Relaxed structures: TiMoSe4

Sheets with different numbers of (100) layers were taken from layered TiMoSe4, stacked as in the bulk. Indices refer to the conventional cell of the ordered crystal (C2/m). On the hexagonal axes of the simpler crystal in which Ti and Mo aren't told apart, (100) is of the type {0001}. Each sheet stands free in vacuum, and its atoms and in-plane lattice relaxed.

TiMoSe4 (C2/m), relaxed in rVV10:
{"group": "C2/m", "cell": {"a": 26.36, "b": 3.413, "c": 6.006, "beta": 103.03}, "sites": [["Mo", "4i", 0.1248, 0, 0.4626], ["Se", "4i", 0.0599, 0, 0.7292], ["Se", "4i", 0.061, 0.5, 0.2324], ["Se", "4i", 0.189, 0.5, 0.3594], ["Se", "4i", 0.1898, 0, 0.858], ["Ti", "4i", 0.125, 0.5, 0.952]]}

TiMoSe4 (C2/m), relaxed in r2SCAN+rVV10:
{"group": "C2/m", "cell": {"a": 26.357, "b": 3.366, "c": 5.915, "beta": 102.91}, "sites": [["Mo", "4i", 0.1247, 0, 0.4644], ["Se", "4i", 0.0604, 0, 0.7279], ["Se", "4i", 0.0623, 0.5, 0.2324], ["Se", "4i", 0.1875, 0.5, 0.3576], ["Se", "4i", 0.1892, 0, 0.8563], ["Ti", "4i", 0.1249, 0.5, 0.9459]]}

A sheet of TiMoSe4 (C2/m), 1 layer, relaxed in r2SCAN+D3(BJ):
6
Lattice="3.3626 0 0 0 5.9088 0 0 0 16.3414" pbc="T T F"
Se 0 3.956 6.521
Se 1.681 1.02 6.553
Mo 0 2.008 8.172
Ti 1.681 4.874 8.172
Se 1.681 1.02 9.79
Se 0 3.956 9.822

A sheet of TiMoSe4 (C2/m), 1 layer, relaxed in rVV10:
6
Lattice="3.4047 0 0 0 5.9913 0 0 0 16.3414" pbc="T T F"
Se 1.702 1.031 6.515
Se 0 4.011 6.504
Mo 0 2.016 8.172
Ti 1.702 4.97 8.172
Se 1.702 1.031 9.828
Se 0 4.012 9.84

A sheet of TiMoSe4 (C2/m), 1 layer, relaxed in r2SCAN+rVV10:
6
Lattice="3.3632 0 0 0 5.9094 0 0 0 16.3414" pbc="T T F"
Se 0 3.956 6.521
Se 1.682 1.02 6.554
Mo 0 2.01 8.172
Ti 1.682 4.874 8.172
Se 1.682 1.02 9.79
Se 0 3.956 9.823

A sheet of TiMoSe4 (C2/m), 2 layers, relaxed in r2SCAN+D3(BJ):
12
Lattice="3.3603 0 0 0 5.9044 0 0 0 22.7708" pbc="T T F"
Se 0 3.956 6.518
Se 1.68 1.026 6.561
Mo 0 2.016 8.182
Ti 1.68 4.868 8.172
Se 1.68 1.018 9.789
Se 0 3.957 9.824
Se 1.68 4.94 12.947
Se 0 1.974 12.982
Mo 1.68 0.976 14.588
Ti 0 4.029 14.599
Se 0 1.966 16.21
Se 1.68 4.941 16.253

A sheet of TiMoSe4 (C2/m), 2 layers, relaxed in rVV10:
12
Lattice="3.407 0 0 0 5.9936 0 0 0 22.7708" pbc="T T F"
Se 1.703 1.055 6.498
Se 0 4.031 6.479
Ti 1.703 4.989 8.147
Mo 0 2.039 8.16
Se 1.703 1.044 9.806
Se 0 4.031 9.816
Se 0 1.994 12.965
Se 1.703 5 12.955
Mo 1.703 0.999 14.611
Ti 0 4.042 14.624
Se 0 1.982 16.273
Se 1.703 5 16.292

A sheet of TiMoSe4 (C2/m), 2 layers, relaxed in r2SCAN+rVV10:
12
Lattice="3.3638 0 0 0 5.9092 0 0 0 22.7708" pbc="T T F"
Se 1.682 1.029 6.546
Se 0 3.961 6.502
Mo 0 2.02 8.167
Ti 1.682 4.874 8.156
Se 1.682 1.021 9.775
Se 0 3.962 9.81
Se 0 1.974 12.996
Se 1.682 4.942 12.96
Mo 1.682 0.974 14.604
Ti 0 4.03 14.615
Se 0 1.966 16.225
Se 1.682 4.943 16.268
